Computed properties of YZr5In6 (Immm)

The starting structure is a calculated one from the Alexandria database (agm006080325).

The geometry is from r2SCAN (our DFT code, 500 eV cutoff) under symmetry constraints. Single-point runs followed with the hybrid HSE06 (our DFT code). Values from PBEsol (our DFT code) and the machine-learned potential SevenNet-l3i5 follow a separate relaxation.

Computing times, on virtual CPUs of a shared Intel Xeon server
Method | k-points | One run
r2SCAN (our DFT code) | 7×7×7 | 2.9 min on 2 CPUs
r2SCAN (VASP) | 7×7×7 | not given
PBEsol (our DFT code) | 7×7×7 | 1.8 min on 2 CPUs
r2SCAN+D3(BJ)-ATM (our DFT code) | 7×7×7 | 3.9 min on 4 CPUs
HSE06 (our DFT code) | 7×7×7 | 5.9 min on 16 CPUs
SevenNet-l3i5 | n/a | under 1 s on 1 CPU
One run is the wall time to compute the 12-atom cell from scratch, at fixed geometry with those k-points, plus any analysis of its bands, orbitals and charges, which differs between methods.

HSE06 tends to make a metal's bands too wide and its moments too large, so a GGA is often nearer to measurement. The density of states is a broadened average over interpolated bands, and can be 20% or more from the value at the Fermi level itself.

The crystal is orthorhombic (Immm). Its primitive cell in extended XYZ format, in Å:
12
Lattice="4.5204 0 0 -2.2602 4.4398 6.7481 2.2602 -4.4398 6.7481" pbc="T T T"
Y 0 0 0
Zr 2.26 0 6.748
Zr 0 0 4.506
Zr 0 0 8.99
Zr 2.26 0 2.323
Zr 2.26 0 11.173
In 0 2.19 6.748
In 4.52 -2.19 6.748
In 2.26 -2.204 9.015
In 2.26 2.204 4.481
In 2.26 2.204 9.015
In 2.26 -2.204 4.481

Property | Method and value
Formation energy (eV/atom) | r2SCAN gives −0.441, PBEsol gives −0.395, SevenNet-l3i5 gives −0.347
Volume per atom (Å³) | r2SCAN gives 22.57, PBEsol gives 21.82, SevenNet-l3i5 gives 22.86
Bulk modulus (GPa) | PBEsol gives 95, SevenNet-l3i5 gives 93
Density of states within 0.4 eV of E_F (states/eV per atom) | r2SCAN gives 0.66, HSE06 gives 0.55, PBEsol gives 0.72
Shear modulus (GPa) | PBEsol gives 47, SevenNet-l3i5 gives 25
Debye temperature from elasticity (K) | PBEsol gives 292, SevenNet-l3i5 gives 218
Highest phonon at Γ (cm⁻¹) | PBEsol gives 196, SevenNet-l3i5 gives 166

It has no band gap in r2SCAN, and the states at the Fermi level are mainly Zr d. It has none in HSE06 either.

At 0 K, PBEsol finds no imaginary vibration at the zone centre.